Computed properties of La2MgIn9 (P-3m1)

La2MgIn9 was derived from LaIn3 (Pm-3m) by replacing 33.3% of the La by Mg in an ordered pattern.

Structure relaxed by PBE in a DFT program. Relaxed separately: the machine-learned potential PET-OMAD-S and r2SCAN.

Computing times, on virtual CPUs of a shared Intel Xeon (Granite Rapids) server
Method | k-points | One run
PBE | 6×6×4 | 1.8 min on 1 CPU
r2SCAN | 6×6×4 | 67 s on 1 CPU
PET-OMAD-S | n/a | under 1 s on 1 CPU
One run is the wall time to compute the 12-atom cell from scratch, at fixed geometry with those k-points, plus any analysis of its bands, orbitals and charges, which differs between methods.

The density of states is a broadened average over interpolated bands, and can be 20% or more from the value at the Fermi level itself.

Property | Method and value
Formation energy (eV/atom) | PBE gives −0.316, PET-OMAD-S gives −0.328
Volume per atom (Å³) | PBE gives 27.03, PET-OMAD-S gives 25.23, r2SCAN gives 26.37
Bulk modulus (GPa) | PBE gives 45, PET-OMAD-S gives 46
Density of states within 0.4 eV of E_F (states/eV per atom) | PBE gives 0.51, r2SCAN gives 0.46
Shear modulus (GPa) | PBE gives 24, PET-OMAD-S gives 8
Debye temperature from elasticity (K) | PBE gives 206, PET-OMAD-S gives 121

It has no band gap in PBE, and the states at the Fermi level are mainly In p and La d.

At 0 K, PBE finds no imaginary vibration at the zone centre. Its PBE energy of mixing from LaIn3 and MgIn3 in the Pm-3m structure is +27 meV/atom.

{"space_group": "P-3m1 (No. 164)", "abc_angstrom": [6.693, 6.693, 8.361], "angles": [90, 90, 120], "sites": [["In", "3e", 0, 0.5, 0], ["In", "6i", 0.1637, 0.3275, 0.3231], ["Mg", "1a", 0, 0, 0], ["La", "2d", 0.6667, 0.3333, 0.3395]]}